Relaxed structures: GeSi3O8

The amount of N in GeSi3O8 was varied, by putting it in place of one O atom (site 4 of 4) in cells of 24 and 12 atoms. In each cell the atoms and the lattice relaxed.

N substituting for O (site 4 of 4) in GeSi3O8 (P2/m), 6.25% N, spin-polarized, relaxed in PBE (VASP):
24
Lattice="-4.3033 2.7575 -0.0101 4.3033 2.7575 0.0101 -0.0202 2.7575 -8.6205" pbc="T T T"
Ge -0.02 2.76 -8.617
Ge -0.02 5.513 -8.617
O -0.898 4.136 -7.727
O -0.889 6.894 -7.731
O -2.956 5.519 -7.229
O 1.348 5.511 -7.219
Si -2.173 4.136 -6.409
Si 2.142 4.136 -6.409
O -1.319 2.751 -5.605
O -1.319 5.522 -5.605
O -3.462 4.136 -5.154
O 0.823 4.136 -5.126
Si -0.005 2.763 -4.315
Si -0.005 5.509 -4.315
O -0.832 4.136 -3.501
N 3.442 4.136 -3.48
O 1.295 2.745 -3.016
O 1.295 5.528 -3.016
Si -2.143 4.136 -2.23
Si 2.131 4.136 -2.196
O -1.371 2.765 -1.393
O 2.932 2.75 -1.383
O 0.869 1.379 -0.888
O 0.873 4.136 -0.886

N substituting for O (site 4 of 4) in GeSi3O8 (P2/m), 12.5% N, spin-polarized, relaxed in PBE (VASP):
12
Lattice="0 -2.7705 0 -4.3148 0 -0.0064 -0.0129 0 -8.6322" pbc="T T T"
Ge -0.015 0 -8.625
O -0.882 -1.385 -7.734
O -2.949 0 -7.247
Si -2.165 -1.385 -6.429
O -1.309 0 -5.621
O -3.456 -1.385 -5.161
Si -4.308 0 -4.334
N -0.854 -1.385 -3.5
O -3.026 0 -3.019
Si -2.168 -1.385 -2.208
O -1.387 0 -1.373
O -3.453 -1.385 -0.897
